Orthorhombic CrReCo2P2 from first principles

CrReCo2P2 was built from WReCo2P2 (Pmn21; itself made from CoWP by substitution) by replacing W by Cr.

Method
The geometry is from PBE (VASP, 500 eV cutoff) under symmetry constraints. Single-point runs followed with LDA (GPAW). Values from the machine-learned potential PET-OMat-S follow a separate relaxation.

Computing times, on virtual CPUs of a shared server
Method | k-points | One run
PBE (VASP) | 9×6×5 | not given
LDA (GPAW) | 9×6×5 | 5.3 min on 8 CPUs
PET-OMat-S | n/a | under 1 s on 1 CPU
One run is the wall time to compute the 12-atom cell from scratch, at fixed geometry with those k-points, plus any analysis of its bands, orbitals and charges, which differs between methods.

The density of states is a broadened average over interpolated bands, and can be 20% or more from the value at the Fermi level itself. The formation energy's elemental references include orthorhombic P. The spins were started parallel, and another order may lie lower. A review of the runs doubts the density of states, as the average over energy may be far from the value at the Fermi level itself, and can even change the other way.

Structure
The crystal is orthorhombic, Pmn21 (No. 31), with a = 3.637 Å, b = 5.737 Å, c = 6.692 Å. Its sites are P 2a (0, 0.487, 0.376), 2a (0, 0.986, 0.122); Co 2a (0, 0.110, 0.433), 2a (0, 0.607, 0.065); Cr 2a (0, 0.723, 0.672); Re 2a (0, 0.225, 0.831).

Stability
At 0 K, PET-OMat-S finds no imaginary vibration in a supercell of 24 atoms.

Properties
Formation energy (eV/atom): PBE gives −0.471, PET-OMat-S gives −0.473
Spin moment per atom (μB): PBE gives 0.49, LDA gives 0.35
Volume per atom (Å³): PBE gives 11.64, PET-OMat-S gives 11.54
Bulk modulus (GPa): PET-OMat-S gives 235
Density of states within 0.4 eV of E_F (states/eV per atom): PBE gives 0.80, LDA gives 0.94

It has no band gap in PBE, and the states at the Fermi level are mainly Co d, Cr d and Re d.